Crystal record: TaNbCr2N4 (Pmm2)

This crystal was built from TaNbW2N4 (Pmm2; itself made from WN by substitution) by replacing W by Cr.

Method
Structure relaxed by PBEsol in the program VASP. Relaxed separately: the machine-learned potential SevenNet-l3i5.

Computing times, on virtual CPUs of a shared server
Method | k-points | One run
PBEsol (VASP) | 12×6×7 | 3.5 min on 2 CPUs
r2SCAN+rVV10 (VASP) | 12×6×7 | 12 min on 2 CPUs
SevenNet-l3i5 | n/a | under 1 s on 1 CPU
One run is the wall time to compute the 8-atom cell from scratch, at fixed geometry with those k-points, plus any analysis of its bands, orbitals and charges, which differs between methods.

The density of states is a broadened average over interpolated bands, and can be 20% or more from the value at the Fermi level itself. The properties listed below are for a state with no moment on Cr.

Properties
Method | Formation energy (eV/atom) | Volume per atom (Å³) | Density of states at E_F (states/eV per atom)
PBEsol | −0.991 | 9.36 | 0.54
SevenNet-l3i5 | −0.652 | 9.68 | n/a

It has no band gap in PBEsol, and the states at the Fermi level are mainly Cr d. Local-orbital LDA in the program SIESTA disagrees on the formation energy, giving −1.447 eV/atom.

Stability
At 0 K, SevenNet-l3i5 finds it unstable, with imaginary vibration at the zone centre (down to 166i cm⁻¹).

Structure
The crystal is orthorhombic, Pmm2 (No. 25), with a = 2.852 Å, b = 5.432 Å, c = 4.831 Å. Its sites are N 2h (1/2, 0.251, 0.834), 2g (0, 0.248, 0.333); Nb 1d (1/2, 1/2, 0.499); Ta 1a (0, 0, 0.999); Cr 1b (0, 1/2, 0.002), 1c (1/2, 0, 0.500).